SbVSe2Te2 (P2/m)

The starting structure is that of TiTe2 (P-3m1), with Ti replaced by equal parts of Sb and V and half of the Te replaced by Se in one ordered arrangement.

How was it computed?
We optimised the atoms and lattice with plane-wave PBEsol in VASP, keeping the symmetry.

Computing times, on virtual CPUs of a shared server
Method | k-points | One run
PBEsol (VASP) | 5×5×5 | 3.7 min on 8 CPUs
One run is the wall time to compute the 12-atom cell from scratch, at fixed geometry with those k-points, plus any analysis of its bands, orbitals and charges, which differs between methods.

The density of states is a broadened average over interpolated bands, and can be 20% or more from the value at the Fermi level itself. Bulk SbVSe2Te2 was computed with one antiparallel order, which can lower its symmetry. At its relaxed geometry under PBEsol, the parallel order ends about 25 meV per magnetic atom higher, and no other order was tried.

What does the calculation predict?
Property | PBEsol
Formation energy (eV/atom) | −0.292
Volume per atom (Å³) | 25.63
Density of states within 0.4 eV of E_F (states/eV per atom) | 0.47

It has no band gap in PBEsol. The machine-learned potential SevenNet-0 has no result, as it relaxes the parent to another structure.

Where are the atoms?
The crystal is monoclinic (P2/m). Its 12-atom cell in fractional coordinates:
a, b, c = 7.037, 7.037, 7.902 Å; α, β, γ = 103.17°, 104.46°, 117.63°
V 0 0 0.5
V 0.5 0.5 0.5
Se 0.2369 0.4758 0.2127
Se 0.2631 0.0242 0.7873
Se 0.7369 0.9758 0.2127
Se 0.7631 0.5242 0.7873
Sb 0 0 0
Sb 0.5 0.5 0
Te 0.3142 0.0343 0.3485
Te 0.6858 0.9657 0.6515
Te 0.8142 0.5343 0.3485
Te 0.1858 0.4657 0.6515